Magnetic moments of Na4GdSn6 (P63/mmc)

The starting structure is that of Na4CaSn6 (P63/mmc), with Ca replaced by Gd.

Method
VASP relaxed the atoms and the lattice in PBE+U, with PBE PAW potentials (Na_pv, Sn_d, Gd), a 520 eV cutoff, Gaussian smearing of 0.1 eV, U = 6 eV on Gd f and 3×3×4 k-points along the computed cell's own vectors. The spins are collinear and spin–orbit coupling is left out, so no moment has an orbital part. An atom's moment is the part within a sphere round it, so the atoms' moments needn't add up to the cell's. In a test, a search of spin orders like the one below ended with antiparallel spins for three in four known antiferromagnets, and with parallel ones for seven in eight ferromagnets.

Computing times, on virtual CPUs of a shared Intel Xeon server
Method | k-points | Work | Runs | Total CPU time
PBE+U (VASP) | 3×3×4 | 1 cell of 22 atoms, relaxed | 3 | 7.1 h
A total includes any relaxation, mostly from another method's geometry, and further runs for band edges, spin states, other properties or references, whose cells and meshes can differ.

The PBE+U formation energy is against the pure elements, each relaxed by the same method, and has no fitted corrections. In a test on known compounds, such values lay typically 0.05 eV per atom from measured enthalpies, and over 0.18 in one case of ten. It doesn't show whether the crystal is stable against other compounds.

Structure
The crystal is hexagonal (P63/mmc). Its 22-atom cell in extended XYZ format, in Å:
22
Lattice="10.2406 0 0 -5.1203 8.8686 0 0 0 7.0063" pbc="T T T"
Na 0 8.141 1.752
Na -1.93 4.798 1.752
Na 5.12 0.728 5.255
Na 3.191 4.07 5.255
Na 0 5.912 5.255
Na 1.93 4.798 1.752
Na 5.12 2.956 1.752
Na 7.05 4.07 5.255
Sn 0 2.981 6.77
Sn 0 2.981 3.739
Sn 2.538 7.378 6.77
Sn 7.659 1.491 3.267
Sn 5.12 5.887 0.236
Sn 2.582 1.491 0.236
Sn 2.582 1.491 3.267
Sn 2.538 7.378 3.739
Sn 5.12 5.887 3.267
Sn -2.538 7.378 3.739
Sn 7.659 1.491 0.236
Sn -2.538 7.378 6.77
Gd 0 0 1.752
Gd 0 0 5.255

Spin moments in μB, in the same order of atoms:
PBE+U: 0.00 0.00 0.00 0.00 0.00 0.00 0.00 0.00 −0.02 −0.02 −0.02 −0.02 −0.02 −0.02 −0.02 −0.02 −0.02 −0.02 −0.02 −0.02 7.04 7.04

Results
Property | Method and value
Net spin moment of the 22-atom cell | PBE+U gives 14.78 μB
Formation energy | PBE+U gives −0.317 eV/atom
Volume | PBE+U gives 28.92 Å³ per atom

In PBE+U the state given has parallel spins, and no gap or one of under 0.1 eV. Its spins started with sizes of 7 μB on Gd. The crystal was first relaxed from a start with parallel spins, and one other pattern of signs was then tried at that geometry. The first state is the one given. The other had antiparallel spins that cancel, and lay 48 meV per atom of Gd above it. An order that wasn't tried may lie lower. The relaxation kept the symmetry of the atoms and their starting spins. Any distortions of under 0.02 Å were then averaged out.